Relaxed structures: Si3N4

A uniaxial stress strained Si3N4 along [1-100]. Positive strain is tensile. The atoms and the rest of the lattice relaxed, so that the only stress is the imposed one.

Si3N4 (P63/m), +1% uniaxial strain along [1-100], relaxed in PBE (VASP):
{"group": "P2_1/m", "cell": {"a": 7.629, "b": 2.922, "c": 7.71, "beta": 119.65}, "sites": [["N", "2e", 0.0301, 0.75, 0.7009], ["N", "2e", 0.3011, 0.75, 0.3327], ["N", "2e", 0.3281, 0.25, 0.0309], ["N", "2e", 0.3339, 0.25, 0.668], ["Si", "2e", 0.1748, 0.25, 0.7703], ["Si", "2e", 0.2328, 0.25, 0.4091], ["Si", "2e", 0.4051, 0.75, 0.1751]]}

Si3N4 (P63/m), +2% uniaxial strain along [1-100], relaxed in PBE (VASP):
{"group": "P2_1/m", "cell": {"a": 7.597, "b": 2.919, "c": 7.76, "beta": 119.3}, "sites": [["N", "2e", 0.0295, 0.75, 0.701], ["N", "2e", 0.3029, 0.75, 0.3352], ["N", "2e", 0.3264, 0.25, 0.0309], ["N", "2e", 0.3344, 0.25, 0.6692], ["Si", "2e", 0.1746, 0.25, 0.7718], ["Si", "2e", 0.2344, 0.25, 0.4118], ["Si", "2e", 0.4042, 0.75, 0.1753]]}

Si3N4 (P63/m), +2% uniaxial strain along [1-100], other dimensions held, relaxed in PBE (VASP):
{"group": "P2_1/m", "cell": {"a": 7.661, "b": 2.925, "c": 7.776, "beta": 119.51}, "sites": [["N", "2e", 0.0323, 0.75, 0.3337], ["N", "2e", 0.2964, 0.75, 0.9687], ["N", "2e", 0.3292, 0.25, 0.2988], ["N", "2e", 0.3342, 0.25, 0.6683], ["Si", "2e", 0.1774, 0.25, 0.4101], ["Si", "2e", 0.2289, 0.25, 0.8241], ["Si", "2e", 0.4041, 0.75, 0.2285]]}
